Relaxed structures: GaAlS3

In GaAlS3, every S atom was replaced by Se or Te. Each began in the structure of GaAlS3, and the atoms and the lattice relaxed within its symmetry.

GaAlS3 (C2/m), relaxed in PBEsol (GPAW):
{"group": "C2/m", "cell": {"a": 15.309, "b": 3.622, "c": 6.982, "beta": 102.83}, "sites": [["Al", "4i", 0.1632, 0.5, 0.3175], ["Ga", "4i", 0.0874, 0, 0.8049], ["S", "4i", 0.0034, 0.5, 0.2554], ["S", "4i", 0.1726, 0, 0.5619], ["S", "4i", 0.1805, 0, 0.1095]]}

GaAlSe3 (C2/m), unstable to distortion according to a learned potential, relaxed in r2SCAN (VASP):
{"group": "C2/m", "cell": {"a": 16.298, "b": 3.814, "c": 7.377, "beta": 102.73}, "sites": [["Al", "4i", 0.1624, 0.5, 0.3178], ["Ga", "4i", 0.0862, 0, 0.8062], ["Se", "4i", 0.0023, 0.5, 0.2557], ["Se", "4i", 0.1724, 0, 0.5644], ["Se", "4i", 0.1795, 0, 0.1075]]}

GaAlSe3 (C2/m), unstable to distortion according to a learned potential, relaxed in PBEsol (GPAW):
{"group": "C2/m", "cell": {"a": 16.159, "b": 3.814, "c": 7.369, "beta": 102.81}, "sites": [["Al", "4i", 0.1641, 0.5, 0.3177], ["Ga", "4i", 0.087, 0, 0.8112], ["Se", "4i", 0.0034, 0.5, 0.2589], ["Se", "4i", 0.1713, 0, 0.5624], ["Se", "4i", 0.1851, 0, 0.1099]]}

GaAlTe3 (C2/m), unstable to distortion according to a learned potential, relaxed in r2SCAN (VASP):
{"group": "C2/m", "cell": {"a": 17.761, "b": 4.164, "c": 8.084, "beta": 102.87}, "sites": [["Al", "4i", 0.1638, 0.5, 0.3182], ["Ga", "4i", 0.087, 0, 0.8095], ["Te", "4i", 0.002, 0.5, 0.2546], ["Te", "4i", 0.1711, 0, 0.5635], ["Te", "4i", 0.1832, 0, 0.1081]]}

GaAlTe3 (C2/m), unstable to distortion according to a learned potential, relaxed in PBEsol (GPAW):
{"group": "C2/m", "cell": {"a": 17.393, "b": 4.152, "c": 8.023, "beta": 103.1}, "sites": [["Al", "4i", 0.1665, 0.5, 0.3175], ["Ga", "4i", 0.0889, 0, 0.8167], ["Te", "4i", 0.0027, 0.5, 0.2576], ["Te", "4i", 0.1681, 0, 0.5586], ["Te", "4i", 0.1915, 0, 0.1121]]}

GaAlSe3 (C2/m), held on the lattice of GaAlS3, relaxed in r2SCAN (VASP):
{"group": "C2/m", "cell": {"a": 15.367, "b": 3.616, "c": 6.98, "beta": 102.83}, "sites": [["Al", "4i", 0.1663, 0.5, 0.3194], ["Ga", "4i", 0.0864, 0, 0.818], ["Se", "4i", 0.0061, 0.5, 0.2563], ["Se", "4i", 0.1675, 0, 0.5629], ["Se", "4i", 0.1909, 0, 0.1096]]}

GaAlSe3 (C2/m), held on the lattice of GaAlS3, relaxed in PBEsol (GPAW):
{"group": "C2/m", "cell": {"a": 15.309, "b": 3.622, "c": 6.981, "beta": 102.83}, "sites": [["Al", "4i", 0.1687, 0.5, 0.3224], ["Ga", "4i", 0.0869, 0, 0.8312], ["Se", "4i", 0.007, 0.5, 0.2607], ["Se", "4i", 0.1641, 0, 0.5616], ["Se", "4i", 0.1982, 0, 0.1164]]}
